Relaxed structures: Ga2AlBP4

One point defect at a time was put into Ga2AlBP4: P-on-Al antisite; Ga vacancy (site 1 of 2). The perfect cell has 32 atoms. Its lattice was held, and the atoms relaxed.

A neutral P-on-Al antisite in Ga2AlBP4 (P3m1), 32-atom cell, spin-polarized, relaxed in r2SCAN:
{"group": "P3m1", "cell": {"a": 7.382, "c": 12.338}, "sites": [["Al", "3d", 0.164, 0.3279, 0.7575], ["B", "1a", 0, 0, 0.9967], ["B", "3d", 0.0069, 0.5035, 0.9946], ["Ga", "1a", 0, 0, 0.4946], ["Ga", "1c", "2/3", "1/3", 0.2317], ["Ga", "3d", 0.1679, 0.3357, 0.2371], ["Ga", "3d", 0.5024, 0.0047, 0.5005], ["P", "1a", 0, 0, 0.3051], ["P", "1a", 0, 0, 0.8351], ["P", "1c", "2/3", "1/3", 0.0388], ["P", "1c", "2/3", "1/3", 0.584], ["P", "1c", "2/3", "1/3", 0.7801], ["P", "3d", 0.0098, 0.5049, 0.8339], ["P", "3d", 0.1661, 0.3322, 0.5677], ["P", "3d", 0.1683, 0.3367, 0.0446], ["P", "3d", 0.5019, 0.0038, 0.3086]]}

A neutral P-on-Al antisite in Ga2AlBP4 (P3m1), 32-atom cell, spin-polarized, relaxed in PBEsol:
{"group": "P3m1", "cell": {"a": 7.347, "c": 12.319}, "sites": [["Al", "3d", 0.0069, 0.5035, 0.7567], ["B", "1b", "1/3", "2/3", 0.9984], ["B", "3d", 0.3412, 0.1706, 0.9949], ["Ga", "1a", 0, 0, 0.2288], ["Ga", "1b", "1/3", "2/3", 0.4926], ["Ga", "3d", 0.3261, 0.163, 0.5009], ["Ga", "3d", 0.5018, 0.0037, 0.2365], ["P", "1a", 0, 0, 0.0357], ["P", "1a", 0, 0, 0.5898], ["P", "1a", 0, 0, 0.784], ["P", "1b", "1/3", "2/3", 0.3036], ["P", "1b", "1/3", "2/3", 0.8372], ["P", "3d", 0.0017, 0.5008, 0.567], ["P", "3d", 0.3278, 0.1639, 0.3089], ["P", "3d", 0.344, 0.172, 0.8346], ["P", "3d", 0.502, 0.0041, 0.0438]]}

A neutral P-on-Al antisite in Ga2AlBP4 (P3m1), 32-atom cell, spin-polarized, relaxed in r2SCAN+rVV10:
{"group": "P3m1", "cell": {"a": 7.362, "c": 12.319}, "sites": [["Al", "3d", 0.1638, 0.3276, 0.7571], ["B", "1a", 0, 0, 0.9972], ["B", "3d", 0.0069, 0.5035, 0.9948], ["Ga", "1a", 0, 0, 0.494], ["Ga", "1c", "2/3", "1/3", 0.2311], ["Ga", "3d", 0.168, 0.336, 0.237], ["Ga", "3d", 0.5027, 0.0054, 0.5004], ["P", "1a", 0, 0, 0.3049], ["P", "1a", 0, 0, 0.8354], ["P", "1c", "2/3", "1/3", 0.0384], ["P", "1c", "2/3", "1/3", 0.5852], ["P", "1c", "2/3", "1/3", 0.7809], ["P", "3d", 0.0099, 0.5049, 0.8339], ["P", "3d", 0.166, 0.3321, 0.5675], ["P", "3d", 0.1684, 0.3367, 0.0447], ["P", "3d", 0.5021, 0.0042, 0.3088]]}

A neutral Ga vacancy (site 1 of 2) in Ga2AlBP4 (P3m1), 32-atom cell, spin-polarized, relaxed in r2SCAN:
{"group": "P3m1", "cell": {"a": 7.382, "c": 12.338}, "sites": [["Al", "1c", "2/3", "1/3", 0.7616], ["Al", "3d", 0.1664, 0.3328, 0.7598], ["B", "1a", 0, 0, 0.997], ["B", "3d", 0.0038, 0.5019, 0.9974], ["Ga", "1a", 0, 0, 0.498], ["Ga", "3d", 0.1695, 0.3389, 0.2422], ["Ga", "3d", 0.5009, 0.0017, 0.4933], ["P", "1a", 0, 0, 0.3085], ["P", "1a", 0, 0, 0.8352], ["P", "1c", "2/3", "1/3", 0.0399], ["P", "1c", "2/3", "1/3", 0.5714], ["P", "3d", 0.0008, 0.5004, 0.8353], ["P", "3d", 0.1672, 0.3344, 0.049], ["P", "3d", 0.1674, 0.3349, 0.5686], ["P", "3d", 0.5147, 0.0294, 0.3049]]}

A neutral Ga vacancy (site 1 of 2) in Ga2AlBP4 (P3m1), 32-atom cell, spin-polarized, relaxed in PBEsol:
{"group": "P3m1", "cell": {"a": 7.347, "c": 12.319}, "sites": [["Al", "1c", "2/3", "1/3", 0.7626], ["Al", "3d", 0.1666, 0.3333, 0.7596], ["B", "1a", 0, 0, 0.9986], ["B", "3d", 0.0017, 0.5008, 0.9992], ["Ga", "1a", 0, 0, 0.4976], ["Ga", "3d", 0.1707, 0.3415, 0.2424], ["Ga", "3d", 0.5017, 0.0034, 0.4909], ["P", "1a", 0, 0, 0.3083], ["P", "1a", 0, 0, 0.8366], ["P", "1c", "2/3", "1/3", 0.0429], ["P", "1c", "2/3", "1/3", 0.5723], ["P", "3d", 0.001, 0.5005, 0.8373], ["P", "3d", 0.1671, 0.3341, 0.0489], ["P", "3d", 0.1681, 0.3361, 0.5677], ["P", "3d", 0.5213, 0.0426, 0.3022]]}

A neutral Ga vacancy (site 1 of 2) in Ga2AlBP4 (P3m1), 32-atom cell, spin-polarized, relaxed in r2SCAN+rVV10:
{"group": "P3m1", "cell": {"a": 7.362, "c": 12.319}, "sites": [["Al", "1c", "2/3", "1/3", 0.7617], ["Al", "3d", 0.1665, 0.333, 0.7596], ["B", "1a", 0, 0, 0.9973], ["B", "3d", 0.0038, 0.5019, 0.998], ["Ga", "1a", 0, 0, 0.4979], ["Ga", "3d", 0.1697, 0.3393, 0.2423], ["Ga", "3d", 0.5011, 0.0022, 0.4926], ["P", "1a", 0, 0, 0.3086], ["P", "1a", 0, 0, 0.8353], ["P", "1c", "2/3", "1/3", 0.0411], ["P", "1c", "2/3", "1/3", 0.5716], ["P", "3d", 0.0008, 0.5004, 0.8357], ["P", "3d", 0.1672, 0.3344, 0.0492], ["P", "3d", 0.1676, 0.3352, 0.5683], ["P", "3d", 0.5163, 0.0325, 0.3042]]}
